Relaxed structures: TiSn2Se6

In TiSn2Se6, one Sn atom in 8 was replaced by Ga, In or Sb. All runs used one cell of 36 atoms, in which the atoms and the lattice relaxed.

Ga substituting for Sn in TiSn2Se6 (P-3m1), 1 in 8, relaxed in PBE+D3(BJ) (GPAW):
{"group": "P3m1", "cell": {"a": 7.45, "c": 17.544}, "sites": [["Ga", "1a", 0, 0, 0.3281], ["Se", "1b", "1/3", "2/3", 0.2349], ["Se", "1b", "1/3", "2/3", 0.5771], ["Se", "1b", "1/3", "2/3", 0.9196], ["Se", "1c", "2/3", "1/3", 0.0848], ["Se", "1c", "2/3", "1/3", 0.4211], ["Se", "1c", "2/3", "1/3", 0.7628], ["Se", "3d", 0.1618, 0.3236, 0.4173], ["Se", "3d", 0.1664, 0.3328, 0.0841], ["Se", "3d", 0.167, 0.334, 0.7633], ["Se", "3d", 0.3234, 0.1617, 0.2385], ["Se", "3d", 0.3323, 0.1661, 0.5778], ["Se", "3d", 0.3336, 0.1668, 0.9191], ["Sn", "1a", 0, 0, 0.6709], ["Sn", "3d", 0.0005, 0.5002, 0.6698], ["Sn", "3d", 0.5, 0, 0.328], ["Ti", "1a", 0, 0, 0.0016], ["Ti", "3d", 0.5004, 0.0009, 0.0018]]}

In substituting for Sn in TiSn2Se6 (P-3m1), 1 in 8, spin-polarized, relaxed in PBE+D3(BJ) (GPAW):
{"group": "P3m1", "cell": {"a": 7.483, "c": 17.589}, "sites": [["In", "1a", 0, 0, 0.328], ["Se", "1b", "1/3", "2/3", 0.2351], ["Se", "1b", "1/3", "2/3", 0.5793], ["Se", "1b", "1/3", "2/3", 0.9186], ["Se", "1c", "2/3", "1/3", 0.082], ["Se", "1c", "2/3", "1/3", 0.4207], ["Se", "1c", "2/3", "1/3", 0.7634], ["Se", "3d", 0.1666, 0.3332, 0.0827], ["Se", "3d", 0.1666, 0.3332, 0.7639], ["Se", "3d", 0.1685, 0.337, 0.4201], ["Se", "3d", 0.3329, 0.1665, 0.5792], ["Se", "3d", 0.3332, 0.1666, 0.9187], ["Se", "3d", 0.3368, 0.1684, 0.2358], ["Sn", "1a", 0, 0, 0.6714], ["Sn", "3d", 0.0001, 0.5001, 0.328], ["Sn", "3d", 0.0004, 0.5002, 0.6712], ["Ti", "1a", 0, 0, 0.0006], ["Ti", "3d", 0.0002, 0.5001, 0.0007]]}

Sb substituting for Sn in TiSn2Se6 (P-3m1), 1 in 8, relaxed in PBE+D3(BJ) (GPAW):
{"group": "P3m1", "cell": {"a": 7.465, "c": 17.998}, "sites": [["Sb", "1a", 0, 0, 0.3273], ["Se", "1b", "1/3", "2/3", 0.2382], ["Se", "1b", "1/3", "2/3", 0.5819], ["Se", "1b", "1/3", "2/3", 0.9189], ["Se", "1c", "2/3", "1/3", 0.0799], ["Se", "1c", "2/3", "1/3", 0.4181], ["Se", "1c", "2/3", "1/3", 0.7625], ["Se", "3d", 0.1664, 0.3329, 0.7625], ["Se", "3d", 0.1668, 0.3337, 0.0807], ["Se", "3d", 0.1686, 0.3372, 0.4195], ["Se", "3d", 0.3332, 0.1666, 0.9193], ["Se", "3d", 0.3335, 0.1668, 0.5818], ["Se", "3d", 0.3387, 0.1694, 0.2364], ["Sn", "1a", 0, 0, 0.6721], ["Sn", "3d", 0.0001, 0.5, 0.328], ["Sn", "3d", 0.5, 0.0001, 0.6725], ["Ti", "1a", 0, 0, 0.9989], ["Ti", "3d", 0.0012, 0.5006, 0]]}
